Relaxed structures: Ta3AlC2

In Ta3AlC2, every Ta atom was replaced by Ti, Zr or Nb. Each began in the structure of Ta3AlC2, and the atoms and the lattice relaxed within its symmetry.

Ti3AlC2 (P63/mmc), relaxed in PBEsol (GPAW):
{"group": "P6_3/mmc", "cell": {"a": 3.053, "c": 18.506}, "sites": [["Al", "2b", 0, 0, 0.25], ["C", "4f", "1/3", "2/3", 0.5692], ["Ti", "2a", 0, 0, 0], ["Ti", "4f", "1/3", "2/3", 0.1271]]}

Zr3AlC2 (P63/mmc), relaxed in PBEsol (GPAW):
{"group": "P6_3/mmc", "cell": {"a": 3.304, "c": 19.778}, "sites": [["Al", "2b", 0, 0, 0.25], ["C", "4f", "1/3", "2/3", 0.5707], ["Zr", "2a", 0, 0, 0], ["Zr", "4f", "1/3", "2/3", 0.1301]]}

Nb3AlC2 (P63/mmc), relaxed in PBEsol (GPAW):
{"group": "P6_3/mmc", "cell": {"a": 3.094, "c": 19.063}, "sites": [["Al", "2b", 0, 0, 0.25], ["C", "4f", "1/3", "2/3", 0.5689], ["Nb", "2a", 0, 0, 0], ["Nb", "4f", "1/3", "2/3", 0.1329]]}

Zr3AlC2 (P63/mmc), held on the lattice of Ta3AlC2, relaxed in PBEsol (GPAW):
{"group": "P6_3/mmc", "cell": {"a": 3.078, "c": 19.138}, "sites": [["Al", "2b", 0, 0, 0.25], ["C", "4f", "1/3", "2/3", 0.5719], ["Zr", "2a", 0, 0, 0], ["Zr", "4f", "1/3", "2/3", 0.1351]]}
